InBN2 (Amm2)

This crystal was built from AlBN2 (Amm2; itself made from BN by substitution) by replacing Al by In.

The geometry is from rev-vdW-DF2 (VASP, 520 eV cutoff) under symmetry constraints.

Computing times, on virtual CPUs of a shared server
Method | k-points | One run
rev-vdW-DF2 (VASP) | 11×11×5 | 2.4 min on 12 CPUs
r2SCAN+rVV10 (VASP) | 11×11×5 | 4.5 min on 12 CPUs
One run is the wall time to compute the 12-atom cell from scratch, at fixed geometry with those k-points, plus any analysis of its bands, orbitals and charges, which differs between methods.

An atom moved by 0.8 Å as the cell relaxed, so its bonds may not be those that it was built with. The cell's proportions changed by 24% as it relaxed. A machine-learned potential finds that this structure, once disturbed, distorts and gains at least 365 meV per atom. The density of states is a broadened average over interpolated bands, and can be 20% or more from the value at the Fermi level itself.

{"space_group": "Amm2 (No. 38)", "abc_angstrom": [5.752, 2.816, 17.779], "angles": [90, 90, 90], "sites": [["B", "2b", 0.5, 0, 0.5478], ["B", "2a", 0, 0, 0.3543], ["B", "2b", 0.5, 0, 0.1711], ["N", "2a", 0, 0, 0.5871], ["N", "2b", 0.5, 0, 0.4671], ["N", "2a", 0, 0, 0.8925], ["N", "2b", 0.5, 0, 0.7064], ["N", "2a", 0, 0, 0.2773], ["N", "2b", 0.5, 0, 0.0877], ["In", "2a", 0, 0, 0.0076], ["In", "2b", 0.5, 0, 0.8704], ["In", "2a", 0, 0, 0.6973]]}

In rev-vdW-DF2 it is unstable against its elements.

Formation energy (eV/atom): rev-vdW-DF2 gives 0.066
Volume per atom (Å³): rev-vdW-DF2 gives 12.00
Density of states within 0.4 eV of E_F (states/eV per atom): rev-vdW-DF2 gives 0.27

It has no band gap in rev-vdW-DF2, and the states at the Fermi level are mainly N p.